Crystal record: Y4Hf3ZrP4 (C2/m)

This crystal was derived from YZrSb (I4/mmm) by replacing 75% of the Zr by Hf in an ordered pattern, then replacing Sb by P.

How was it computed?
Our DFT code relaxed the cell in r2SCAN, with our DFT code's soft PAW datasets, plane waves to 500 eV, Gaussian smearing of 0.1 eV. A copy was also relaxed with the hybrid HSE06 (our DFT code) and PBEsol (our DFT code).

Computing times, on virtual CPUs of a shared AMD EPYC server
Method | k-points | One run
r2SCAN (our DFT code) | 6×6×6 | 2.8 min on 1 CPU
PBEsol (our DFT code) | 6×6×6 | 1.8 min on 1 CPU
MS-PBEl (VASP) | 6×6×6 | not given
HSE06 (our DFT code) | 6×6×6 | 85 s on 12 CPUs
HISS (our DFT code) | 6×6×6 | 81 s on 12 CPUs
One run is the wall time to compute the 12-atom cell from scratch, at fixed geometry with those k-points, plus any analysis of its bands, orbitals and charges, which differs between methods.

The formation energy's elemental references include orthorhombic P. HSE06 tends to make a metal's bands too wide and its moments too large, so a GGA is often nearer to measurement. The density of states is a broadened average over interpolated bands, and can be 20% or more from the value at the Fermi level itself.

Where are the atoms?
The crystal is monoclinic, C2/m (No. 12), with a = 5.662 Å, b = 15.486 Å, c = 5.662 Å, β = 90.4°. Its sites are Y 8j (0.249, 0.1783, 0.249); Zr 2a (0, 0, 0); Hf 2d (0, 1/2, 1/2), 2c (0, 0, 1/2), 2b (0, 1/2, 0); P 8j (0.248, 0.3720, 0.252).

What does the calculation predict?
Property | Method and value
Formation energy (eV/atom) | r2SCAN gives −1.127, HSE06 gives −1.103, PBEsol gives −1.103
Volume per atom (Å³) | r2SCAN gives 20.68, HSE06 gives 20.64, PBEsol gives 19.96
Bulk modulus (GPa) | PBEsol gives 109
Density of states within 0.4 eV of E_F (states/eV per atom) | r2SCAN gives 0.80, HSE06 gives 0.70, PBEsol gives 0.80
Shear modulus (GPa) | PBEsol gives 63
Debye temperature from elasticity (K) | PBEsol gives 350

It has no band gap in r2SCAN, and the states at the Fermi level are mainly Y d and Hf d. It has none in HSE06 or HISS either.

What is known of its stability?
At 0 K, r2SCAN finds no imaginary vibration at the zone centre.